Relaxed structures: CoFCl

One point defect at a time was put into a sheet of CoFCl: Co vacancy; Cl vacancy. The perfect cell has 36 atoms. Its lattice was held, and the atoms relaxed.

A sheet of CoFCl, spin-polarized, relaxed in PBEsol:
36
Lattice="0 -10.1317 0 9.893 5.0659 0 0 0 15.9993" pbc="T T F"
Cl 2.473 -6.345 6.439
Cl 5.771 -6.345 6.439
Cl 2.473 -1.279 6.439
Cl 5.771 -1.279 6.439
Cl 9.069 -1.279 6.439
Cl 9.069 3.787 6.439
F 0.824 -8.852 7.128
F 0.824 -3.786 7.128
F 4.122 -3.786 7.128
F 7.42 -3.786 7.128
F 4.122 1.28 7.128
F 7.42 1.28 7.128
Co 0.824 -5.642 7.936
Co 4.122 -5.642 7.936
Co 7.42 -5.642 7.936
Co 0.824 -0.576 7.936
Co 4.122 -0.576 7.936
Co 7.42 -0.576 7.936
Co 2.473 -7.922 8.063
Co 2.473 -2.856 8.063
Co 5.771 -2.856 8.063
Co 9.069 -2.856 8.063
Co 5.771 2.209 8.063
Co 9.069 2.21 8.063
F 2.473 -4.712 8.871
F 5.771 -4.712 8.871
F 9.069 -4.712 8.871
F 2.473 0.354 8.871
F 5.771 0.354 8.871
F 9.069 0.354 8.871
Cl 0.824 -7.219 9.56
Cl 4.122 -7.219 9.56
Cl 0.824 -2.153 9.56
Cl 4.122 -2.153 9.56
Cl 7.42 -2.153 9.56
Cl 7.42 2.913 9.56

A sheet of CoFCl, spin-polarized, relaxed in r2SCAN (doubtful: it relaxed to a cell whose proportions differ from the given one's by over 8%):
36
Lattice="0 -11.2471 0 10.0974 5.6236 0 0 0 15.9993" pbc="T T F"
Cl 2.524 -7.08 6.56
Cl 5.89 -7.08 6.56
Cl 2.524 -1.456 6.56
Cl 5.89 -1.456 6.56
Cl 9.256 -1.456 6.56
Cl 9.256 4.167 6.56
F 0.841 -9.845 7.149
F 0.841 -4.222 7.149
F 4.207 -4.222 7.149
F 7.573 -4.222 7.149
F 4.207 1.402 7.149
F 7.573 1.402 7.149
Co 2.524 -8.974 8.023
Co 0.841 -6.083 7.976
Co 4.207 -6.083 7.976
Co 7.573 -6.083 7.976
Co 2.524 -3.351 8.023
Co 5.89 -3.351 8.023
Co 9.256 -3.351 8.023
Co 0.841 -0.459 7.976
Co 4.207 -0.459 7.976
Co 7.573 -0.459 7.976
Co 5.89 2.273 8.023
Co 9.256 2.273 8.023
F 2.524 -5.212 8.851
F 5.89 -5.212 8.851
F 9.256 -5.212 8.851
F 2.524 0.412 8.851
F 5.89 0.412 8.851
F 9.256 0.412 8.851
Cl 0.841 -7.977 9.439
Cl 4.207 -7.977 9.439
Cl 0.841 -2.354 9.439
Cl 4.207 -2.354 9.439
Cl 7.573 -2.354 9.439
Cl 7.573 3.27 9.439

A neutral Co vacancy in a sheet of CoFCl, 36-atom cell, spin-polarized, relaxed in PBEsol:
35
Lattice="0 -10.1317 0 9.893 5.0659 0 0 0 15.9993" pbc="T T F"
Cl 2.473 -1.289 6.383
Cl 5.787 -6.305 6.457
Cl 5.781 -1.333 6.456
Cl 9.052 -1.239 6.457
Cl 9.058 3.733 6.456
Cl 2.473 -6.351 6.557
F 0.534 -8.934 7.005
F 4.413 1.198 7.005
F 0.815 -3.774 7.165
F 4.131 -3.774 7.165
F 7.456 -3.782 7.161
F 7.384 1.284 7.161
Co 0.851 -5.631 7.936
Co 4.095 -5.631 7.936
Co 0.85 -0.487 7.914
Co 4.097 -0.487 7.914
Co 7.442 -5.636 7.961
Co 7.398 -0.57 7.961
Co 5.797 -2.867 8.101
Co 9.124 -2.876 8.058
Co 2.473 -2.825 8.058
Co 5.715 2.189 8.058
Co 9.042 2.199 8.101
F 2.473 0.254 8.745
F 2.473 -4.655 8.9
F 5.803 -4.7 8.885
F 9.06 -4.728 8.928
F 5.779 0.338 8.928
F 9.037 0.366 8.885
Cl 0.795 -7.173 9.51
Cl 4.151 -7.173 9.51
Cl 0.824 -2.109 9.54
Cl 4.122 -2.109 9.54
Cl 7.438 -2.152 9.579
Cl 7.402 2.914 9.579

A neutral Co vacancy in a sheet of CoFCl, 36-atom cell, spin-polarized, relaxed in r2SCAN (doubtful: it relaxed to a cell whose proportions differ from the given one's by over 8%):
35
Lattice="0 -11.2471 0 10.0974 5.6236 0 0 0 15.9993" pbc="T T F"
Cl 2.524 -6.79 6.454
Cl 2.524 -1.494 6.547
Cl 5.917 -7.067 6.565
Cl 5.903 -1.464 6.633
Cl 9.229 -1.443 6.565
Cl 9.244 4.16 6.633
F 0.508 -9.974 6.989
F 4.54 1.273 6.989
F 0.827 -4.245 7.192
F 4.221 -4.245 7.192
F 7.582 -4.238 7.197
F 7.565 1.385 7.197
Co 0.896 -6.132 7.951
Co 4.153 -6.132 7.951
Co 2.524 -3.354 8.028
Co 9.299 -3.364 7.972
Co 0.883 -0.362 7.985
Co 4.166 -0.362 7.985
Co 5.847 2.26 7.972
Co 7.571 -6.09 8.07
Co 5.891 -3.367 8.054
Co 7.575 -0.466 8.07
Co 9.255 2.256 8.054
F 2.524 0.307 8.801
F 2.524 -5.194 8.883
F 5.886 -5.229 8.864
F 9.234 -5.197 8.921
F 5.912 0.427 8.921
F 9.26 0.395 8.864
Cl 0.793 -7.916 9.342
Cl 4.256 -7.916 9.342
Cl 0.849 -2.327 9.428
Cl 4.2 -2.327 9.428
Cl 7.601 -2.383 9.459
Cl 7.545 3.241 9.459

A neutral Cl vacancy in a sheet of CoFCl, 36-atom cell, spin-polarized, relaxed in PBEsol:
35
Lattice="0 -10.1317 0 9.893 5.0659 0 0 0 15.9993" pbc="T T F"
Cl 2.473 -1.251 6.392
Cl 5.775 -1.248 6.385
Cl 9.064 3.817 6.385
Cl 5.657 -6.331 6.455
Cl 9.183 -1.265 6.455
F 0.803 -3.802 7.088
F 4.143 -3.802 7.088
F 7.447 -3.761 7.09
F 7.392 1.305 7.09
F 0.948 -8.797 7.202
F 3.999 1.335 7.202
Co 7.439 -5.623 7.889
Co 0.83 -0.6 7.915
Co 4.117 -0.6 7.915
Co 7.4 -0.557 7.889
Co 2.473 -2.868 7.96
Co 5.799 -2.835 8.003
Co 9.04 2.231 8.003
Co 0.7 -5.579 8.076
Co 4.246 -5.579 8.076
Co 9.093 -2.835 8.089
Co 5.746 2.231 8.089
Co 2.473 -8.062 8.328
F 2.473 -4.845 8.638
F 9.106 -4.713 8.834
F 5.734 0.352 8.834
F 5.87 -4.672 8.887
F 8.969 0.394 8.887
F 2.473 0.191 8.968
Cl 0.826 -2.226 9.498
Cl 4.12 -2.226 9.498
Cl 7.418 -2.125 9.526
Cl 7.421 2.941 9.526
Cl 0.814 -7.195 9.655
Cl 4.133 -7.195 9.655
